Relaxed structures: YScInN3

Films of YScInN3 were cut with (001) or (100) faces. Each has the bulk's composition, and bare surfaces. Indices refer to the conventional cell of the ordered crystal (P4/nmm). The in-plane lattice was held at the bulk's, and all atoms relaxed.

YScInN3 (P4/nmm), relaxed in HSE06:
{"group": "P4/nmm", "origin": 2, "cell": {"a": 3.328, "c": 13.937}, "sites": [["In", "2c", 0.25, 0.25, 0.7599], ["N", "2c", 0.25, 0.25, 0.238], ["N", "2c", 0.25, 0.25, 0.587], ["N", "2c", 0.25, 0.25, 0.9234], ["Sc", "2c", 0.25, 0.25, 0.079], ["Y", "2c", 0.25, 0.25, 0.4087]]}

YScInN3 (P4/nmm), relaxed in r2SCAN+rVV10:
{"group": "P4/nmm", "origin": 2, "cell": {"a": 3.328, "c": 13.96}, "sites": [["In", "2c", 0.25, 0.25, 0.7597], ["N", "2c", 0.25, 0.25, 0.2381], ["N", "2c", 0.25, 0.25, 0.5863], ["N", "2c", 0.25, 0.25, 0.9235], ["Sc", "2c", 0.25, 0.25, 0.0789], ["Y", "2c", 0.25, 0.25, 0.409]]}

The (001) surface of YScInN3 (P4/nmm), 13.9 Å film, relaxed in HSE06:
12
Lattice="3.3275 0 0 0 3.3275 0 0 0 24.5541" pbc="T T F"
Y 1.664 0 6.646
N 0 1.664 6.607
In 0 1.664 8.934
N 1.664 0 8.963
Sc 1.664 0 11.176
N 0 1.664 11.213
N 1.664 0 13.341
Sc 0 1.664 13.378
In 1.664 0 15.62
N 0 1.664 15.591
N 1.664 0 17.947
Y 0 1.664 17.908

The (001) surface of YScInN3 (P4/nmm), 13.9 Å film, relaxed in PBEsol:
12
Lattice="3.3164 0 0 0 3.3164 0 0 0 24.5541" pbc="T T F"
Y 1.658 0 6.649
N 0 1.658 6.6
In 0 1.658 8.93
N 1.658 0 8.964
Sc 1.658 0 11.181
N 0 1.658 11.222
N 1.658 0 13.332
Sc 0 1.658 13.373
In 1.658 0 15.624
N 0 1.658 15.59
Y 0 1.658 17.905
N 1.658 0 17.954

The (001) surface of YScInN3 (P4/nmm), 13.9 Å film, relaxed in r2SCAN:
12
Lattice="3.3364 0 0 0 3.3364 0 0 0 24.5541" pbc="T T F"
Y 1.668 0 6.621
N 0 1.668 6.589
In 0 1.668 8.922
N 1.668 0 8.952
Sc 1.668 0 11.175
N 0 1.668 11.212
N 1.668 0 13.342
Sc 0 1.668 13.379
In 1.668 0 15.632
N 0 1.668 15.602
Y 0 1.668 17.933
N 1.668 0 17.965

The (001) surface of YScInN3 (P4/nmm), 13.9 Å film, relaxed in r2SCAN+rVV10:
12
Lattice="3.328 0 0 0 3.328 0 0 0 24.5541" pbc="T T F"
Y 1.664 0 6.625
N 0 1.664 6.597
In 0 1.664 8.926
N 1.664 0 8.955
Sc 1.664 0 11.175
N 0 1.664 11.213
N 1.664 0 13.341
Sc 0 1.664 13.379
In 1.664 0 15.628
N 0 1.664 15.599
Y 0 1.664 17.929
N 1.664 0 17.957

The (100) surface of YScInN3 (P4/nmm), 9.9 Å film, relaxed in HSE06:
36
Lattice="3.3275 0 0 0 13.9366 0 0 0 21.291" pbc="T T F"
N 0 3.317 6.531
Y 0 5.752 6.469
N 0 8.261 6.505
In 0 10.579 6.672
Sc 0 1.089 6.8
N 0 12.825 6.757
N 1.664 5.838 7.919
In 1.664 3.376 7.96
Y 1.664 8.286 8.016
N 1.664 1.036 8.102
Sc 1.664 12.759 8.116
N 1.664 10.591 8.246
N 0 3.362 9.759
Y 0 5.735 9.824
Sc 0 1.117 9.92
N 0 8.148 9.89
In 0 10.544 9.944
N 0 12.852 9.944
N 1.664 1.085 11.347
In 1.664 3.393 11.347
N 1.664 5.789 11.401
Sc 1.664 12.82 11.371
Y 1.664 8.201 11.467
N 1.664 10.574 11.532
N 0 3.345 13.045
Sc 0 1.178 13.175
N 0 12.9 13.189
Y 0 5.651 13.275
In 0 10.56 13.331
N 0 8.099 13.372
N 1.664 1.111 14.534
Sc 1.664 12.848 14.491
In 1.664 3.357 14.619
N 1.664 5.676 14.786
Y 1.664 8.184 14.822
N 1.664 10.619 14.76

The (100) surface of YScInN3 (P4/nmm), 9.9 Å film, relaxed in r2SCAN+rVV10:
36
Lattice="3.328 0 0 0 13.96 0 0 0 21.291" pbc="T T F"
N 0 3.319 6.535
Y 0 5.774 6.457
N 0 8.237 6.497
In 0 10.606 6.66
Sc 0 1.106 6.801
N 0 12.859 6.76
N 1.664 5.847 7.931
In 1.664 3.391 7.976
Y 1.664 8.298 8.017
N 1.664 1.042 8.121
Sc 1.664 12.788 8.124
N 1.664 10.609 8.243
N 0 3.368 9.762
Y 0 5.749 9.819
Sc 0 1.119 9.918
N 0 8.157 9.882
In 0 10.56 9.937
N 0 12.874 9.937
N 1.664 1.086 11.354
In 1.664 3.4 11.354
N 1.664 5.803 11.409
Sc 1.664 12.841 11.373
Y 1.664 8.211 11.472
N 1.664 10.592 11.529
N 0 3.351 13.048
Sc 0 1.172 13.167
N 0 12.918 13.171
Y 0 5.662 13.274
In 0 10.569 13.316
N 0 8.113 13.36
N 1.664 1.101 14.531
Sc 1.664 12.854 14.49
In 1.664 3.354 14.631
N 1.664 5.723 14.794
Y 1.664 8.186 14.834
N 1.664 10.641 14.756
